Relaxed structures: PdSn4

A uniaxial stress strained PdSn4 along [100]. Positive strain is tensile. The atoms and the rest of the lattice relaxed, so that the only stress is the imposed one.

PdSn4 (Ccce), relaxed in MS1 (VASP):
{"group": "Ccce", "origin": 2, "cell": {"a": 6.429, "b": 11.603, "c": 6.343}, "sites": [["Pd", "4a", 0, 0.25, 0.25], ["Sn", "16i", 0.1722, 0.1228, 0.5772]]}

PdSn4 (Ccce), relaxed in vdW-DF-C09 (SIESTA):
{"group": "Ccce", "origin": 2, "cell": {"a": 6.51, "b": 11.66, "c": 6.411}, "sites": [["Pd", "4a", 0, 0.25, 0.25], ["Sn", "16i", 0.1708, 0.1229, 0.5806]]}

PdSn4 (Ccce), +1% uniaxial strain along [100], relaxed in r2SCAN (VASP):
{"group": "Ccce", "origin": 2, "cell": {"a": 6.548, "b": 11.645, "c": 6.372}, "sites": [["Pd", "4a", 0, 0.25, 0.25], ["Sn", "16i", 0.1736, 0.1235, 0.5819]]}

PdSn4 (Ccce), +1% uniaxial strain along [100], relaxed in PBEsol (VASP):
{"group": "Ccce", "origin": 2, "cell": {"a": 6.5, "b": 11.496, "c": 6.336}, "sites": [["Pd", "4a", 0, 0.25, 0.25], ["Sn", "16i", 0.1708, 0.1236, 0.5813]]}

PdSn4 (Ccce), +1% uniaxial strain along [100], relaxed in MS1 (VASP):
{"group": "Ccce", "origin": 2, "cell": {"a": 6.495, "b": 11.596, "c": 6.32}, "sites": [["Pd", "4a", 0, 0.25, 0.25], ["Sn", "16i", 0.1731, 0.1231, 0.5774]]}

PdSn4 (Ccce), +1% uniaxial strain along [100], relaxed in vdW-DF-C09 (SIESTA):
{"group": "Ccce", "origin": 2, "cell": {"a": 6.575, "b": 11.639, "c": 6.384}, "sites": [["Pd", "4a", 0, 0.25, 0.25], ["Sn", "16i", 0.171, 0.123, 0.5812]]}

PdSn4 (Ccce), +2% uniaxial strain along [100], relaxed in r2SCAN (VASP):
{"group": "Ccce", "origin": 2, "cell": {"a": 6.613, "b": 11.613, "c": 6.346}, "sites": [["Pd", "4a", 0, 0.25, 0.25], ["Sn", "16i", 0.1737, 0.1238, 0.5832]]}

PdSn4 (Ccce), +2% uniaxial strain along [100], relaxed in PBEsol (VASP):
{"group": "Ccce", "origin": 2, "cell": {"a": 6.564, "b": 11.468, "c": 6.31}, "sites": [["Pd", "4a", 0, 0.25, 0.25], ["Sn", "16i", 0.171, 0.1238, 0.5824]]}

PdSn4 (Ccce), +2% uniaxial strain along [100], relaxed in vdW-DF-C09 (SIESTA):
{"group": "Ccce", "origin": 2, "cell": {"a": 6.64, "b": 11.704, "c": 6.305}, "sites": [["Pd", "4a", 0, 0.25, 0.25], ["Sn", "16i", 0.1726, 0.1225, 0.5813]]}

PdSn4 (Ccce), +3% uniaxial strain along [100], relaxed in r2SCAN (VASP):
{"group": "Ccce", "origin": 2, "cell": {"a": 6.678, "b": 11.605, "c": 6.31}, "sites": [["Pd", "4a", 0, 0.25, 0.25], ["Sn", "16i", 0.1741, 0.1239, 0.5844]]}

PdSn4 (Ccce), +3% uniaxial strain along [100], relaxed in PBEsol (VASP):
{"group": "Ccce", "origin": 2, "cell": {"a": 6.628, "b": 11.449, "c": 6.28}, "sites": [["Pd", "4a", 0, 0.25, 0.25], ["Sn", "16i", 0.1713, 0.124, 0.5835]]}

PdSn4 (Ccce), +3% uniaxial strain along [100], relaxed in vdW-DF-C09 (SIESTA):
{"group": "Ccce", "origin": 2, "cell": {"a": 6.705, "b": 11.688, "c": 6.275}, "sites": [["Pd", "4a", 0, 0.25, 0.25], ["Sn", "16i", 0.1729, 0.1227, 0.5822]]}

PdSn4 (Ccce), +3% uniaxial strain along [100], other dimensions held, relaxed in r2SCAN (VASP):
{"group": "Ccce", "origin": 2, "cell": {"a": 6.678, "b": 11.668, "c": 6.397}, "sites": [["Pd", "4a", 0, 0.25, 0.25], ["Sn", "16i", 0.174, 0.1247, 0.5835]]}

PdSn4 (Ccce), +3% uniaxial strain along [100], other dimensions held, relaxed in PBEsol (VASP):
{"group": "Ccce", "origin": 2, "cell": {"a": 6.628, "b": 11.52, "c": 6.36}, "sites": [["Pd", "4a", 0, 0.25, 0.25], ["Sn", "16i", 0.1714, 0.1247, 0.5826]]}

PdSn4 (Ccce), +3% uniaxial strain along [100], other dimensions held, relaxed in vdW-DF-C09 (SIESTA):
{"group": "Ccce", "origin": 2, "cell": {"a": 6.705, "b": 11.658, "c": 6.412}, "sites": [["Pd", "4a", 0, 0.25, 0.25], ["Sn", "16i", 0.1718, 0.1238, 0.582]]}
